Relaxed structures: NbCu2

One point defect at a time was put into NbCu2: Cu vacancy (site 1 of 2); Cu vacancy (site 2 of 2); Cu-on-Nb antisite. The perfect cell has 36 atoms. Its lattice was held, and the atoms relaxed.

NbCu2 (P63/mmc), relaxed in PBEsol:
{"group": "P6_3/mmc", "cell": {"a": 4.829, "c": 7.904}, "sites": [["Cu", "2a", 0, 0, 0], ["Cu", "6h", 0.1688, 0.3377, 0.75], ["Nb", "4f", "1/3", "2/3", 0.0541]]}

A neutral Cu vacancy (site 1 of 2) in NbCu2 (P63/mmc), 36-atom cell, relaxed in r2SCAN:
{"group": "Amm2", "cell": {"a": 7.958, "b": 14.571, "c": 8.413}, "sites": [["Cu", "2b", 0.5, 0, 0.8319], ["Cu", "4c", 0.2471, 0, 0.0062], ["Cu", "4d", 0, 0.0811, 0.4012], ["Cu", "4d", 0, 0.0841, 0.9247], ["Cu", "4d", 0, 0.1638, 0.6683], ["Cu", "4d", 0, 0.2491, 0.9152], ["Cu", "4e", 0.5, 0.0821, 0.5841], ["Cu", "4e", 0.5, 0.0844, 0.0842], ["Cu", "4e", 0.5, 0.1672, 0.3313], ["Cu", "4e", 0.5, 0.2494, 0.084], ["Cu", "8f", 0.2487, 0.1653, 0.499], ["Nb", "4c", 0.194, 0, 0.668], ["Nb", "4c", 0.3058, 0, 0.3338], ["Nb", "8f", 0.1983, 0.1702, 0.1677], ["Nb", "8f", 0.3025, 0.1658, 0.8326]]}

A neutral Cu vacancy (site 1 of 2) in NbCu2 (P63/mmc), 36-atom cell, relaxed in PBEsol:
{"group": "Amm2", "cell": {"a": 7.904, "b": 14.488, "c": 8.365}, "sites": [["Cu", "2a", 0, 0, 0.1679], ["Cu", "4c", 0.2534, 0, 0.9927], ["Cu", "4d", 0, 0.082, 0.4157], ["Cu", "4d", 0, 0.0846, 0.9157], ["Cu", "4d", 0, 0.1672, 0.6688], ["Cu", "4d", 0, 0.2493, 0.9159], ["Cu", "4e", 0.5, 0.081, 0.6003], ["Cu", "4e", 0.5, 0.0842, 0.0748], ["Cu", "4e", 0.5, 0.1636, 0.3317], ["Cu", "4e", 0.5, 0.2492, 0.0853], ["Cu", "8f", 0.2514, 0.1652, 0.5011], ["Nb", "4c", 0.1937, 0, 0.6662], ["Nb", "4c", 0.3066, 0, 0.3312], ["Nb", "8f", 0.1972, 0.1658, 0.1673], ["Nb", "8f", 0.3024, 0.1699, 0.8328]]}

A neutral Cu vacancy (site 2 of 2) in NbCu2 (P63/mmc), 36-atom cell, relaxed in r2SCAN:
{"group": "P-31m", "cell": {"a": 8.413, "c": 7.958}, "sites": [["Cu", "1a", 0, 0, 0], ["Cu", "2c", "1/3", "2/3", 0], ["Cu", "2d", "1/3", "2/3", 0.5], ["Cu", "6k", 0, 0.1655, 0.7406], ["Cu", "12l", 0.1649, 0.4963, 0.751], ["Nb", "6k", 0, 0.3313, 0.0557], ["Nb", "6k", 0, 0.3407, 0.4477]]}

A neutral Cu vacancy (site 2 of 2) in NbCu2 (P63/mmc), 36-atom cell, relaxed in PBEsol:
{"group": "P-31m", "cell": {"a": 8.365, "c": 7.904}, "sites": [["Cu", "1a", 0, 0, 0], ["Cu", "2c", "1/3", "2/3", 0], ["Cu", "2d", "1/3", "2/3", 0.5], ["Cu", "6k", 0, 0.1655, 0.2605], ["Cu", "12l", 0.1647, 0.4961, 0.249], ["Nb", "6k", 0, 0.3309, 0.9438], ["Nb", "6k", 0, 0.3402, 0.5526]]}

A neutral Cu-on-Nb antisite in NbCu2 (P63/mmc), 36-atom cell, relaxed in r2SCAN:
{"group": "P31m", "cell": {"a": 8.413, "c": 7.958}, "sites": [["Cu", "1a", 0, 0, 0.57], ["Cu", "3c", 0, 0.1629, 0.2517], ["Cu", "3c", 0, 0.3332, 0.4998], ["Cu", "3c", 0, 0.3339, 0.9996], ["Cu", "3c", 0, 0.5044, 0.7493], ["Cu", "6d", 0.1652, 0.833, 0.7496], ["Cu", "6d", 0.1678, 0.5023, 0.2489], ["Nb", "1a", 0, 0, 0.9349], ["Nb", "2b", "1/3", "2/3", 0.5447], ["Nb", "2b", "1/3", "2/3", 0.9401], ["Nb", "3c", 0, 0.6676, 0.0605], ["Nb", "3c", 0, 0.6739, 0.4508]]}

A neutral Cu-on-Nb antisite in NbCu2 (P63/mmc), 36-atom cell, relaxed in PBEsol:
{"group": "P31m", "cell": {"a": 8.365, "c": 7.904}, "sites": [["Cu", "1a", 0, 0, 0.4308], ["Cu", "3c", 0, 0.1629, 0.7483], ["Cu", "3c", 0, 0.3334, 0.5002], ["Cu", "3c", 0, 0.3339, 0.0005], ["Cu", "3c", 0, 0.5043, 0.2508], ["Cu", "6d", 0.1649, 0.8327, 0.2505], ["Cu", "6d", 0.1681, 0.5024, 0.7509], ["Nb", "1a", 0, 0, 0.0636], ["Nb", "2b", "1/3", "2/3", 0.0586], ["Nb", "2b", "1/3", "2/3", 0.453], ["Nb", "3c", 0, 0.6676, 0.9407], ["Nb", "3c", 0, 0.673, 0.5508]]}
